Relaxed structures: NiBr2

In a sheet of NiBr2, one Br atom in 24 was replaced by S or Te. All runs used one cell of 36 atoms, in which the atoms and the in-plane lattice relaxed.

A sheet of NiBr2, spin-polarized, relaxed in r2SCAN:
36
Lattice="0 12.6974 0 -10.9963 -6.3487 0 0 0 15.8588" pbc="T T F"
Br -9.164 -5.291 6.512
Br -7.331 -2.116 6.512
Br -3.665 -2.116 6.512
Br -9.164 1.058 6.512
Br -5.498 1.058 6.512
Br -1.833 1.058 6.512
Br -7.331 4.232 6.512
Br -3.665 4.232 6.512
Br 0 4.232 6.512
Br -5.498 7.407 6.512
Br -1.833 7.407 6.512
Br 0 10.581 6.512
Ni -9.164 -3.174 7.929
Ni -5.498 -3.174 7.929
Ni -7.331 0 7.929
Ni -3.665 0 7.929
Ni 0 0 7.929
Ni -9.164 3.174 7.929
Ni -5.498 3.174 7.929
Ni -1.833 3.174 7.929
Ni -7.331 6.349 7.929
Ni -3.665 6.349 7.929
Ni 0 6.349 7.929
Ni -1.833 9.523 7.929
Br -7.331 -4.232 9.347
Br -9.164 -1.058 9.347
Br -5.498 -1.058 9.347
Br -1.833 -1.058 9.347
Br -7.331 2.116 9.347
Br -3.665 2.116 9.347
Br 0 2.116 9.347
Br -9.164 5.291 9.347
Br -5.498 5.291 9.347
Br -1.833 5.291 9.347
Br -3.665 8.465 9.347
Br 0 8.465 9.347

A sheet of NiBr2, spin-polarized, relaxed in r2SCAN+rVV10:
36
Lattice="0 12.6114 0 -10.9218 -6.3057 0 0 0 15.8588" pbc="T T F"
Br -9.101 -5.255 6.509
Br -7.281 -2.102 6.509
Br -3.641 -2.102 6.509
Br -9.101 1.051 6.509
Br -5.461 1.051 6.509
Br -1.82 1.051 6.509
Br -7.281 4.204 6.509
Br -3.641 4.204 6.509
Br 0 4.204 6.509
Br -5.461 7.357 6.509
Br -1.82 7.357 6.509
Br 0 10.51 6.509
Ni -9.101 -3.153 7.929
Ni -5.461 -3.153 7.929
Ni -7.281 0 7.929
Ni -3.641 0 7.929
Ni 0 0 7.929
Ni -9.101 3.153 7.929
Ni -5.461 3.153 7.929
Ni -1.82 3.153 7.929
Ni -7.281 6.306 7.929
Ni -3.641 6.306 7.929
Ni 0 6.306 7.929
Ni -1.82 9.459 7.929
Br -7.281 -4.204 9.35
Br -9.101 -1.051 9.35
Br -5.461 -1.051 9.35
Br -1.82 -1.051 9.35
Br -7.281 2.102 9.35
Br -3.641 2.102 9.35
Br 0 2.102 9.35
Br -9.101 5.255 9.35
Br -5.461 5.255 9.35
Br -1.82 5.255 9.35
Br -3.641 8.408 9.35
Br 0 8.408 9.35

S substituting for Br in a sheet of NiBr2, 1 in 24, spin-polarized, relaxed in r2SCAN:
36
Lattice="0 12.6222 0 -10.9311 -6.3111 0 0 0 15.8588" pbc="T T F"
Br -10.914 -2.156 6.506
Br -7.304 -2.156 6.506
Br -3.638 -2.1 6.482
Br -9.109 1.045 6.482
Br -5.466 1.052 6.477
Br -1.768 1.063 6.506
Br -10.895 4.248 6.506
Br -7.324 4.248 6.506
Br -3.65 4.211 6.482
Br -5.519 7.374 6.506
Br -1.822 7.363 6.477
S -9.109 -5.259 6.825
Ni -10.841 -6.259 7.944
Ni -9.109 -3.26 7.944
Ni -5.468 -3.157 7.928
Ni -10.928 -0.019 7.9
Ni -7.29 -0.019 7.9
Ni -3.626 0.007 7.9
Ni -9.109 3.158 7.928
Ni -5.481 3.168 7.9
Ni -1.819 3.154 7.928
Ni -3.662 6.318 7.9
Ni -7.378 6.363 7.944
Ni -1.807 9.479 7.9
Br -9.109 -1.082 9.317
Br -5.452 -1.043 9.325
Br -1.796 -1.037 9.317
Br -7.287 2.087 9.325
Br -3.659 2.111 9.325
Br -5.491 5.274 9.317
Br -1.836 5.268 9.325
Br -3.629 8.422 9.325
Br -0.001 8.398 9.325
Br -7.256 -4.189 9.426
Br -0.032 2.122 9.426
Br -9.109 5.223 9.426

S substituting for Br in a sheet of NiBr2, 1 in 24, spin-polarized, relaxed in PBEsol:
36
Lattice="0 12.4217 0 -10.7575 -6.2109 0 0 0 15.8588" pbc="T T F"
Br -10.738 -2.121 6.544
Br -7.191 -2.121 6.544
Br -3.583 -2.069 6.519
Br -8.965 1.032 6.519
Br -5.379 1.035 6.517
Br -1.74 1.044 6.544
Br -3.589 4.142 6.519
Br -10.724 4.182 6.544
Br -7.206 4.182 6.544
Br -1.793 7.246 6.517
Br -5.432 7.255 6.544
S -8.965 -5.176 6.877
Ni -10.673 -6.162 7.935
Ni -8.965 -3.203 7.935
Ni -5.379 -3.106 7.929
Ni -10.755 -0.017 7.9
Ni -7.174 -0.017 7.9
Ni -3.57 0.007 7.9
Ni -8.965 3.106 7.929
Ni -5.393 3.116 7.9
Ni -1.792 3.105 7.929
Ni -3.602 6.218 7.9
Ni -7.257 6.26 7.935
Ni -1.779 9.327 7.9
Br -8.965 -1.053 9.284
Br -5.366 -1.025 9.288
Br -1.777 -1.026 9.284
Br -7.169 2.055 9.288
Br -3.6 2.076 9.288
Br -5.394 5.185 9.284
Br -1.805 5.185 9.288
Br -3.571 8.287 9.288
Br -0.002 8.266 9.288
Br -7.14 -4.122 9.385
Br -0.032 2.089 9.385
Br -8.965 5.139 9.385

S substituting for Br in a sheet of NiBr2, 1 in 24, spin-polarized, relaxed in r2SCAN+rVV10:
36
Lattice="0 12.5405 0 -10.8604 -6.2703 0 0 0 15.8588" pbc="T T F"
Br -10.843 -2.14 6.503
Br -7.258 -2.14 6.503
Br -3.616 -2.087 6.48
Br -9.05 1.04 6.48
Br -5.43 1.045 6.476
Br -1.758 1.055 6.503
Br -10.826 4.22 6.503
Br -7.275 4.22 6.503
Br -3.625 4.183 6.48
Br -5.482 7.325 6.503
Br -1.81 7.315 6.476
S -9.05 -5.225 6.815
Ni -10.773 -6.22 7.942
Ni -9.05 -3.236 7.942
Ni -5.433 -3.137 7.929
Ni -10.858 -0.018 7.9
Ni -7.243 -0.018 7.9
Ni -3.603 0.007 7.9
Ni -9.05 3.139 7.929
Ni -5.445 3.147 7.9
Ni -1.807 3.133 7.929
Ni -7.328 6.321 7.942
Ni -3.637 6.277 7.9
Ni -1.796 9.417 7.9
Br -9.05 -1.075 9.32
Br -5.416 -1.036 9.329
Br -1.784 -1.03 9.32
Br -7.239 2.074 9.329
Br -3.635 2.098 9.329
Br -5.456 5.24 9.32
Br -1.824 5.234 9.329
Br -0.001 8.344 9.329
Br -3.605 8.368 9.329
Br -7.21 -4.162 9.427
Br -0.031 2.108 9.427
Br -9.05 5.19 9.427

Te substituting for Br in a sheet of NiBr2, 1 in 24, spin-polarized, relaxed in r2SCAN:
36
Lattice="0 12.6973 0 -10.9961 -6.3486 0 0 0 15.8588" pbc="T T F"
Te -9.163 -5.291 6.379
Br -7.324 -2.106 6.51
Br -3.667 -2.117 6.521
Br -9.163 1.06 6.521
Br -5.498 1.058 6.524
Br -1.845 1.059 6.51
Br -7.326 4.221 6.51
Br -3.664 4.231 6.521
Br -0.007 4.242 6.51
Br -5.486 7.408 6.51
Br -1.833 7.407 6.524
Br -0.005 10.57 6.51
Ni -9.163 -3.17 7.907
Ni -5.501 -3.176 7.939
Ni -10.995 0.004 7.942
Ni -7.332 0.004 7.942
Ni -3.668 -0.004 7.942
Ni -0.004 -0.002 7.907
Ni -9.163 3.177 7.939
Ni -5.493 3.173 7.942
Ni -1.83 3.173 7.939
Ni -7.327 6.346 7.907
Ni -3.662 6.345 7.942
Ni -1.837 9.522 7.942
Br -7.328 -4.231 9.34
Br -0.002 2.118 9.34
Br -9.163 5.288 9.34
Br -9.163 -1.052 9.353
Br -5.501 -1.059 9.356
Br -1.838 -1.061 9.353
Br -7.33 2.119 9.356
Br -3.663 2.114 9.356
Br -5.492 5.287 9.353
Br -1.829 5.29 9.356
Br -3.668 8.462 9.356
Br -0.001 8.468 9.356

Te substituting for Br in a sheet of NiBr2, 1 in 24, spin-polarized, relaxed in PBEsol:
36
Lattice="0 12.4928 0 -10.8191 -6.2464 0 0 0 15.8588" pbc="T T F"
Te -9.016 -5.205 6.459
Br -7.21 -2.074 6.55
Br -3.609 -2.084 6.555
Br -9.016 1.045 6.555
Br -5.41 1.041 6.559
Br -1.812 1.039 6.55
Br -7.206 4.158 6.55
Br -3.603 4.163 6.555
Br -0.002 4.173 6.55
Br -5.401 7.285 6.55
Br -1.803 7.287 6.559
Br -0.006 10.404 6.55
Ni -9.016 -3.105 7.909
Ni -5.412 -3.125 7.935
Ni -7.213 0.006 7.939
Ni -3.611 -0.004 7.939
Ni -0.016 -0.009 7.909
Ni -9.016 3.126 7.935
Ni -5.404 3.121 7.939
Ni -1.801 3.122 7.935
Ni -7.197 6.237 7.909
Ni -3.601 6.243 7.939
Ni 0.001 6.253 7.939
Ni -1.809 9.367 7.939
Br -10.817 -4.166 9.298
Br -7.215 -4.166 9.298
Br -1.821 -1.052 9.324
Br -9.016 -1.02 9.324
Br -5.415 -1.043 9.314
Br -7.211 2.088 9.314
Br -3.602 2.078 9.314
Br -9.016 5.208 9.298
Br -5.391 5.195 9.324
Br -1.798 5.204 9.314
Br -3.61 8.325 9.314
Br -0.001 8.334 9.314

Te substituting for Br in a sheet of NiBr2, 1 in 24, spin-polarized, relaxed in r2SCAN+rVV10:
36
Lattice="0 12.6138 0 -10.9239 -6.3069 0 0 0 15.8588" pbc="T T F"
Te -9.103 -5.256 6.376
Br -7.276 -2.092 6.507
Br -3.643 -2.103 6.518
Br -9.103 1.053 6.518
Br -5.462 1.051 6.52
Br -1.833 1.052 6.507
Br -7.277 4.194 6.507
Br -3.639 4.203 6.518
Br -0.006 4.215 6.507
Br -5.45 7.359 6.507
Br -1.821 7.358 6.52
Br -0.005 10.501 6.507
Ni -5.465 -3.155 7.939
Ni -9.103 -3.148 7.907
Ni -10.922 0.004 7.942
Ni -7.284 0.004 7.942
Ni -3.644 -0.004 7.942
Ni -0.005 -0.003 7.907
Ni -9.103 3.157 7.939
Ni -5.457 3.153 7.942
Ni -1.818 3.152 7.939
Ni -7.277 6.304 7.907
Ni -3.638 6.303 7.942
Ni -1.825 9.46 7.942
Br -7.281 -4.203 9.343
Br -0.002 2.103 9.343
Br -9.103 5.253 9.343
Br -5.465 -1.052 9.358
Br -1.826 -1.054 9.356
Br -9.103 -1.045 9.356
Br -7.282 2.106 9.358
Br -3.639 2.1 9.358
Br -5.457 5.253 9.356
Br -1.817 5.255 9.358
Br -3.644 8.407 9.358
Br -0.001 8.413 9.358
